Computed properties of HfNbN2 (Ama2)

HfNbN2 was built from HfNbN2 (P-6m2; itself made from NbN by substitution) by rearranging the Nb and Hf atoms into a pattern of space group Ama2.

How was it computed?
PBE: plane-wave DFT, gave the structure
PET-MAD-S 1.6: machine-learned potential, relaxed for itself
r2SCAN: meta-GGA DFT, relaxed for itself

Computing times, on virtual CPUs of a shared Intel Xeon (Granite Rapids) server
Method | k-points | One run
PBE | 6×6×6 | 6.2 min on 1 CPU
r2SCAN | 6×6×6 | 3.2 min on 1 CPU
PET-MAD-S 1.6 | n/a | under 1 s on 1 CPU
One run is the wall time to compute the 16-atom cell from scratch, at fixed geometry with those k-points, plus any analysis of its bands, orbitals and charges, which differs between methods.

The density of states is a broadened average over interpolated bands, and can be 20% or more from the value at the Fermi level itself.

Where are the atoms?
data_HfNbN2
_symmetry_space_group_name_H-M 'Ama2'
_symmetry_Int_Tables_number 40
_cell_length_a 5.511
_cell_length_b 10.629
_cell_length_c 6.143
_cell_angle_alpha 90
_cell_angle_beta 90
_cell_angle_gamma 90
loop_
_atom_site_label
_atom_site_fract_x
_atom_site_fract_y
_atom_site_fract_z
N1 0 0 0.0039
N2 0.5011 0.2489 0.2505
N3 0 0 0.4972
Nb1 0.75 0.0828 0.248
Nb2 0.25 0.1661 0.001
Hf1 0.25 0.1668 0.499
Hf2 0.25 0.4163 0.25

What does the calculation predict?
Property | PBE | PET-MAD-S 1.6 | r2SCAN
Formation energy (eV/atom) | −1.348 | −1.647 | −1.560
Volume per atom (Å³) | 11.25 | 11.08 | 11.13
Bulk modulus (GPa) | n/a | 231 | n/a
Density of states within 0.4 eV of E_F (states/eV per atom) | 0.37 | n/a | 0.35

It has no band gap in PBE, and the states at the Fermi level are mainly Nb d and Hf d.

What is known of its stability?
At 0 K, PET-MAD-S 1.6 finds no imaginary vibration at the zone centre. In PBE another ordering, of space group Pmmn, lies 10 meV/atom lower.